Crystal record: Pd6NiPtGe4Si4 (Cm)

Pd6NiPtGe4Si4 was modelled from Pd3NiGe2Si2 (Pm; itself made from PdGe by substitution) by replacing 50% of the Ni by Pt in an ordered pattern.

How was it computed?
The geometry is from PBEsol (VASP, 500 eV cutoff) under symmetry constraints. Values from the machine-learned potential MACE-MPA-0 follow a separate relaxation.

Computing times, on virtual CPUs of a shared server
Method | k-points | One run
PBEsol (VASP) | 5×5×5 | 2.7 min on 6 CPUs
LAK (VASP) | 5×5×5 | 6.1 min on 8 CPUs
MACE-MPA-0 | n/a | under 1 s on 1 CPU
One run is the wall time to compute the 16-atom cell from scratch, at fixed geometry with those k-points, plus any analysis of its bands, orbitals and charges, which differs between methods.

The density of states is a broadened average over interpolated bands, and can be 20% or more from the value at the Fermi level itself. The properties listed below are for a state with no moment on Ni. The k-mesh alone can make changes of about 3% in the density of states, so its trend here is hardly resolved.

What does the calculation predict?
Property | Method and value
Formation energy (eV/atom) | PBEsol gives −0.544, MACE-MPA-0 gives −0.486
Volume per atom (Å³) | PBEsol gives 14.93, MACE-MPA-0 gives 15.29
Bulk modulus (GPa) | MACE-MPA-0 gives 130
Density of states within 0.4 eV of E_F (states/eV per atom) | PBEsol gives 0.27

It has no band gap in PBEsol.

What is known of its stability?
At 0 K, MACE-MPA-0 finds no imaginary vibration in a supercell of 64 atoms.

Where are the atoms?
The crystal is monoclinic (Cm). Its primitive cell in POSCAR format:
Pd6NiPtGe4Si4
1.0
-3.5098 -5.589 0.0036
-3.5098 5.589 -0.0036
-3.5098 0.0073 -6.0873
Si Pt Ni Ge Pd
4 1 1 4 6
Direct
0.0513 0.8594 0.5848
0.5558 0.3639 0.5848
0.1232 0.4466 0.9137
0.6398 0.9632 0.9137
0.3998 0.9038 0.6965
0.9001 0.4075 0.6925
0.7037 0.8784 0.4179
0.1901 0.3789 0.431
0.634 0.3017 0.0643
0.115 0.7998 0.0852
0.1645 0.1648 0.1848
0.6504 0.6508 0.1848
0.5968 0.5989 0.8043
0.0901 0.1008 0.809
0.342 0.8401 0.3164
0.8435 0.3415 0.3164